Relaxed structures: Cs2In3

In Cs2In3, a fraction x of the Cs atoms was replaced by K. Every composition used one cell of 10 atoms with 4 of these sites, and the atoms and the lattice relaxed.

Cs2In3 (I4/mmm), unstable to distortion according to a learned potential, relaxed in LDA+SOC:
{"group": "I4/mmm", "cell": {"a": 6.802, "c": 15.89}, "sites": [["Cs", "4d", 0, 0.5, 0.25], ["Cs", "4e", 0, 0, 0.3871], ["In", "4e", 0, 0, 0.1425], ["In", "8i", 0, 0.2969, 0]]}

Cs3KIn6 (I-4m2), unstable to distortion according to a learned potential, relaxed in LDA+SOC:
{"group": "I-4m2", "cell": {"a": 6.728, "c": 15.837}, "sites": [["Cs", "2c", 0, 0.5, 0.25], ["Cs", "4e", 0, 0, 0.3878], ["In", "4e", 0, 0, 0.1468], ["In", "8i", 0, 0.2959, 0.9908], ["K", "2d", 0, 0.5, 0.75]]}

CsKIn3 (I4/mmm), unstable to distortion according to a learned potential, relaxed in LDA+SOC:
{"group": "I4/mmm", "cell": {"a": 6.681, "c": 15.744}, "sites": [["Cs", "4e", 0, 0, 0.3879], ["In", "4e", 0, 0, 0.1477], ["In", "8i", 0, 0.2964, 0], ["K", "4d", 0, 0.5, 0.25]]}

CsK3In6 (I4mm), unstable to distortion according to a learned potential, relaxed in LDA+SOC:
{"group": "I4mm", "cell": {"a": 6.682, "c": 15.203}, "sites": [["Cs", "2a", 0, 0, 0.3935], ["In", "2a", 0, 0, 0.1511], ["In", "2a", 0, 0, 0.8468], ["In", "8d", 0, 0.2967, 0.9997], ["K", "2a", 0, 0, 0.6133], ["K", "4b", 0, 0.5, 0.2483]]}

K2In3 (I4/mmm), unstable to distortion according to a learned potential, relaxed in LDA+SOC:
{"group": "I4/mmm", "cell": {"a": 6.665, "c": 14.727}, "sites": [["In", "4e", 0, 0, 0.1565], ["In", "8i", 0, 0.2972, 0], ["K", "4d", 0, 0.5, 0.25], ["K", "4e", 0, 0, 0.3919]]}
